Tetragonal Gd4Co4Ge7 from first principles

The starting structure is that of Sc4Co4Ge7 (I4/mmm), with Sc replaced by Gd.

Method
VASP relaxed the atoms and the lattice in PBE+U, with PBE PAW potentials (Co, Ge_d, Gd), a 520 eV cutoff, Gaussian smearing of 0.1 eV, U = 6 eV on Gd f and 5×5×5 k-points along the computed cell's own vectors. The spins are collinear and spin–orbit coupling is left out, so no moment has an orbital part. An atom's moment is the part within a sphere round it, so the atoms' moments needn't add up to the cell's. In a test, a search of spin orders like the one below ended with antiparallel spins for three in four known antiferromagnets, and with parallel ones for seven in eight ferromagnets.

Computing times, on virtual CPUs of a shared Intel Xeon server
Method | k-points | Work | Runs | Total CPU time
PBE+U (VASP) | 5×5×5 | 1 cell of 30 atoms, relaxed | 5 | 94 h
A total includes any relaxation, mostly from another method's geometry, and further runs for band edges, spin states, other properties or references, whose cells and meshes can differ.

The PBE+U formation energy is against the pure elements, each relaxed by the same method, and has no fitted corrections. In a test on known compounds, such values lay typically 0.05 eV per atom from measured enthalpies, and over 0.18 in one case of ten. It doesn't show whether the crystal is stable against other compounds.

Results
Net spin moment of the 30-atom cell: PBE+U gives 57.44 μB
Formation energy: PBE+U gives −0.531 eV/atom
Volume: PBE+U gives 17.35 Å³ per atom

In PBE+U the state given has parallel spins, and no gap or one of under 0.1 eV. Its spins started with sizes of 2.5 μB on Co and 7 μB on Gd. The crystal was first relaxed from a start with the spin of Gd opposed to those of the 3d metals, and two other patterns of signs were then tried at that geometry. The first state is the one given. The nearest other had antiparallel spins that don't cancel, with a net moment of 0.27 μB for this cell, and lay 3 meV per atom of Gd above it. So small a difference leaves the true order open. The relaxation kept the symmetry of the atoms and their starting spins. Any distortions of under 0.02 Å were then averaged out.

Structure
The crystal is tetragonal, I4/mmm (No. 139), with a = 13.857 Å, c = 5.422 Å. These and the sites are of the conventional cell, and the computed one has 30 atoms.

Element | Site | Position | Spin moment in PBE+U (μB)
Co | 16k | 0.1451, 0.3549, 1/4 | −0.06
Ge | 8h | 0.2887, 0.2887, 0 | −0.01
Ge | 8i | 0, 0.3011, 0 | −0.01
Ge | 8j | 0.0900, 1/2, 0 | 0.00
Ge | 4e | 0, 0, 0.2504 | −0.07
Gd | 8h | 0.1412, 0.1412, 0 | 6.94
Gd | 8j | 0, 0.2006, 1/2 | 6.93